Relaxed structures: In2NSb

In In2NSb, every Sb atom was replaced by P or As. Each began in the structure of In2NSb, and the atoms and the lattice relaxed within its symmetry.

In2NSb (R3m), relaxed in vdW-DF-cx (SIESTA):
{"group": "R3m", "cell": {"a": 3.947, "c": 21.71}, "sites": [["In", "3a", 0, 0, 0.0252], ["In", "3a", 0, 0, 0.4817], ["N", "3a", 0, 0, 0.1255], ["Sb", "3a", 0, 0, 0.6176]]}

In2NP (R3m), relaxed in vdW-DF-cx (SIESTA):
{"group": "R3m", "cell": {"a": 3.855, "c": 19.32}, "sites": [["In", "3a", 0, 0, 0.5104], ["In", "3a", 0, 0, 0.9875], ["N", "3a", 0, 0, 0.8744], ["P", "3a", 0, 0, 0.3776]]}

In2NAs (R3m), relaxed in vdW-DF-cx (SIESTA):
{"group": "R3m", "cell": {"a": 3.905, "c": 19.936}, "sites": [["As", "3a", 0, 0, 0.379], ["In", "3a", 0, 0, 0.5129], ["In", "3a", 0, 0, 0.9838], ["N", "3a", 0, 0, 0.8743]]}

In2NAs (R3m), held on the lattice of In2NSb, relaxed in r2SCAN (VASP):
{"group": "R3m", "cell": {"a": 3.961, "c": 21.326}, "sites": [["As", "3a", 0, 0, 0.3767], ["In", "3a", 0, 0, 0.5133], ["In", "3a", 0, 0, 0.9828], ["N", "3a", 0, 0, 0.8772]]}

In2NAs (R3m), held on the lattice of In2NSb, relaxed in PBEsol (VASP):
{"group": "R3m", "cell": {"a": 3.883, "c": 21.606}, "sites": [["As", "3a", 0, 0, 0.6225], ["In", "3a", 0, 0, 0.0194], ["In", "3a", 0, 0, 0.4852], ["N", "3a", 0, 0, 0.1229]]}

In2NAs (R3m), held on the lattice of In2NSb, relaxed in vdW-DF-cx (SIESTA):
{"group": "R3m", "cell": {"a": 3.947, "c": 21.711}, "sites": [["As", "3a", 0, 0, 0.3775], ["In", "3a", 0, 0, 0.5144], ["In", "3a", 0, 0, 0.9812], ["N", "3a", 0, 0, 0.877]]}
